Relaxed structures: La3IrPd2Sn3

One point defect at a time was put into La3IrPd2Sn3: Pd-on-La antisite; Sn interstitial; La interstitial. The perfect cell has 27 atoms. Its lattice was held, and the atoms relaxed.

A neutral Pd-on-La antisite in La3IrPd2Sn3 (P-62m), 27-atom cell, relaxed in r2SCAN:
27
Lattice="7.6681 0 4.194 -3.8341 6.6408 4.194 -3.8341 -6.6408 4.194" pbc="T T T"
Sn -0.976 1.69 1.988
Sn -0.942 -1.624 2.06
Sn 1.878 0.003 2.06
La -2.253 3.903 4.129
La -2.335 -3.9 4.163
La 1.565 -2.711 4.158
La -3.194 -0.08 4.164
Ir 0.01 -0.018 4.155
La 4.544 0.072 4.163
La 1.666 2.725 4.164
Pd 0.01 -4.429 6.228
Pd 3.83 -2.223 6.228
Sn -0.915 1.585 6.238
Pd -3.809 2.2 6.233
Pd -0.001 4.399 6.233
Sn 2.866 -4.964 6.315
Pd -3.712 -2.221 6.296
Sn -0.873 -1.656 6.285
Sn 1.871 -0.072 6.285
Pd 3.779 2.104 6.296
Ir 0.037 -0.063 8.344
La -3.12 0.028 8.365
La 1.536 2.716 8.365
Pd 1.442 -2.497 9.286
Sn -0.906 -1.599 10.451
Sn 1.838 -0.015 10.451
Ir -0.004 0.007 12.563

A neutral Pd-on-La antisite in La3IrPd2Sn3 (P-62m), 27-atom cell, relaxed in PBEsol:
27
Lattice="7.559 0 4.1697 -3.7795 6.5463 4.1697 -3.7795 -6.5463 4.1697" pbc="T T T"
Sn -0.972 1.683 1.954
Sn -0.932 -1.617 2.053
Sn 1.866 -0.001 2.053
La -2.284 -3.843 4.145
La 1.551 -2.687 4.144
La -3.144 -0.071 4.146
Ir 0.015 -0.027 4.136
La 4.47 0.057 4.145
La 1.633 2.687 4.146
La -2.211 3.83 4.102
Pd 0.024 -4.348 6.236
Pd 3.753 -2.194 6.236
Sn -0.912 1.58 6.204
Pd -3.758 2.167 6.203
Pd 0.002 4.338 6.203
Sn 2.816 -4.877 6.31
Pd -3.693 -2.189 6.253
Sn -0.873 -1.644 6.262
Sn 1.86 -0.066 6.262
Pd 3.743 2.104 6.253
La -3.082 0.037 8.328
Ir 0.024 -0.041 8.301
La 1.509 2.688 8.328
Pd 1.419 -2.458 9.04
Sn -0.889 -1.608 10.385
Sn 1.837 -0.034 10.385
Ir 0.007 -0.012 12.488

A neutral Sn interstitial in La3IrPd2Sn3 (P-62m), 27-atom cell, relaxed in r2SCAN:
28
Lattice="7.6681 0 4.194 -3.8341 6.6408 4.194 -3.8341 -6.6408 4.194" pbc="T T T"
Ir 0.044 -0.018 0.062
Sn -0.934 1.56 2.098
Sn 1.884 -0.099 2.172
Sn -1.057 -1.511 2.275
La -3.182 0.034 4.139
La -1.605 3.902 4.144
La 1.69 2.603 4.234
La 4.528 -0.102 4.255
Ir 0.02 -0.024 4.265
La -2.316 -3.985 4.359
La 1.555 -2.718 4.403
Pd -3.736 -2.154 6.202
Sn -0.899 1.489 6.331
Pd 3.883 2.118 6.292
Sn 2.852 4.932 6.31
Sn 2.856 -5.083 6.424
Pd -0.012 -4.508 6.402
Pd 3.796 -2.289 6.43
Sn -0.972 -1.666 6.351
Sn 1.887 -0.048 6.355
Sn -3.829 2.137 6.439
Pd 0.025 4.348 6.419
La 1.535 -2.791 8.445
La 1.249 2.571 8.415
Ir -0.053 -0.088 8.46
La -3.091 -0.061 8.582
Pd 3.571 3.791 8.583
Sn 1.814 -0.128 10.527

A neutral Sn interstitial in La3IrPd2Sn3 (P-62m), 27-atom cell, relaxed in PBEsol:
28
Lattice="7.559 0 4.1697 -3.7795 6.5463 4.1697 -3.7795 -6.5463 4.1697" pbc="T T T"
Ir 0.041 -0.033 0.061
Sn -0.921 1.553 2.08
Sn 1.871 -0.098 2.161
Sn -1.055 -1.511 2.272
La -3.135 0.052 4.12
La -1.546 3.855 4.125
La 4.456 -0.107 4.239
Ir 0.022 -0.013 4.239
La 1.666 2.575 4.205
La -2.28 -3.929 4.325
La 1.545 -2.687 4.379
Pd -3.687 -2.132 6.143
Sn -0.959 -1.655 6.304
Sn 1.871 -0.042 6.324
Sn -0.891 1.489 6.301
Pd 3.825 2.092 6.255
Sn 2.795 4.855 6.269
Sn 2.799 -5.008 6.392
Pd -0.017 -4.444 6.353
Pd 3.734 -2.256 6.407
Sn -3.773 2.115 6.409
Pd 0.025 4.283 6.394
La 1.505 -2.758 8.396
Ir -0.056 -0.092 8.41
La 1.221 2.546 8.385
La -3.06 -0.064 8.519
Pd 3.539 3.726 8.521
Sn 1.802 -0.13 10.461

A neutral La interstitial in La3IrPd2Sn3 (P-62m), 27-atom cell, relaxed in r2SCAN:
28
Lattice="7.6681 0 4.194 -3.8341 6.6408 4.194 -3.8341 -6.6408 4.194" pbc="T T T"
Sn -0.699 -1.563 1.96
Sn -0.799 1.72 2.057
Sn 2.118 -0.479 3.418
La -2.532 -3.406 3.811
La -3.177 0.11 4.084
La -2.237 3.891 4.105
La 1.318 -3.18 4.165
Ir -0.311 -0.014 4.177
La 1.575 2.727 4.184
La 4.806 0.08 4.31
La -1.649 -5.896 5.063
Pd 3.624 -2.18 6
Pd -3.82 -2.166 6.185
Sn -0.937 -1.723 6.196
Sn -0.933 1.663 6.208
Sn 1.873 0.032 6.265
Pd -3.999 2.188 6.253
Pd 3.907 2.278 6.253
Pd 0.02 4.439 6.29
Pd 0.139 -4.369 6.482
La -2.885 -0.17 8.19
La 1.586 -2.687 8.336
Ir 0.003 -0.036 8.28
La 1.569 2.743 8.279
Sn 1.907 -0.033 10.341
Sn -0.913 1.597 10.341
Sn -0.916 -1.667 10.4
Ir -0.126 0.078 12.417

A neutral La interstitial in La3IrPd2Sn3 (P-62m), 27-atom cell, relaxed in PBEsol:
28
Lattice="7.559 0 4.1697 -3.7795 6.5463 4.1697 -3.7795 -6.5463 4.1697" pbc="T T T"
Sn -0.718 -1.57 1.956
Sn -0.781 1.69 2.039
Sn 2.051 -0.4 3.37
La -2.475 -3.382 3.837
La -3.152 0.109 4.058
La -2.207 3.824 4.076
La 1.319 -3.096 4.166
Ir -0.354 -0.018 4.169
La 1.534 2.716 4.162
La 4.725 0.066 4.279
La -1.583 -5.868 4.974
Pd 3.626 -2.153 5.985
Pd -3.784 -2.13 6.159
Sn -0.925 -1.718 6.178
Sn 1.865 0.026 6.215
Sn -0.933 1.674 6.185
Pd -3.917 2.154 6.239
Pd 3.848 2.235 6.197
Pd 0.003 4.406 6.259
Pd 0.113 -4.33 6.451
La -2.828 -0.155 8.124
Ir 0.02 -0.022 8.225
La 1.566 2.707 8.233
La 1.579 -2.669 8.279
Sn -0.908 -1.652 10.328
Sn 1.878 -0.033 10.266
Sn -0.901 1.592 10.287
Ir -0.129 0.059 12.346
